Y6Ge3SeS2 (C2/m)

Y6Ge3SeS2 was modelled from Y2GeTe (R-3m) by replacing Te by Se, then replacing 66.7% of the Se by S in an ordered pattern.

Structure relaxed by r2SCAN in a DFT program. Relaxed separately: the hybrid HISS and PBEsol.

Computing times, on virtual CPUs of a shared AMD EPYC server
Method | k-points | One run
r2SCAN | 5×5×5 | 2 min on 1 CPU
PBEsol | 5×5×5 | 64 s on 1 CPU
HISS | 5×5×5 | 85 s on 8 CPUs
One run is the wall time to compute the 12-atom cell from scratch, at fixed geometry with those k-points, plus any analysis of its bands, orbitals and charges, which differs between methods.

The formation energy's elemental references include the S8 molecule. HISS tends to make a metal's bands too wide and its moments too large, so a GGA is often nearer to measurement. HISS is a doubly range-separated hybrid on PBE, with exact exchange only at middle range. The density of states is a broadened average over interpolated bands, and can be 20% or more from the value at the Fermi level itself.

data_Y6Ge3SeS2
_symmetry_space_group_name_H-M 'C2/m'
_symmetry_Int_Tables_number 12
_cell_length_a 7.073
_cell_length_b 12.249
_cell_length_c 7.09
_cell_angle_alpha 90
_cell_angle_beta 109.43
_cell_angle_gamma 90
loop_
_atom_site_label
_atom_site_fract_x
_atom_site_fract_y
_atom_site_fract_z
Ge1 0 0.335 0
Ge2 0 0 0
Y1 0.2447 0.1692 0.2416
Y2 0.7528 0 0.2432
S1 0 0.1669 0.5
Se1 0 0.5 0.5

At 0 K, r2SCAN finds no imaginary vibration at the zone centre. Its r2SCAN energy of mixing from Y2GeSe and Y2GeS in the R-3m structure is +4 meV/atom.

Property | Method and value
Formation energy (eV/atom) | r2SCAN gives −1.693, PBEsol gives −1.521
Volume per atom (Å³) | r2SCAN gives 24.13, HISS gives 24.10, PBEsol gives 23.03
Bulk modulus (GPa) | PBEsol gives 77
Density of states within 0.4 eV of E_F (states/eV per atom) | r2SCAN gives 0.23, HISS gives 0.14, PBEsol gives 0.31
Shear modulus (GPa) | PBEsol gives 43
Debye temperature from elasticity (K) | PBEsol gives 331

It has no band gap in r2SCAN, and the states at the Fermi level are mainly Y d and Ge p. It has none in HISS either.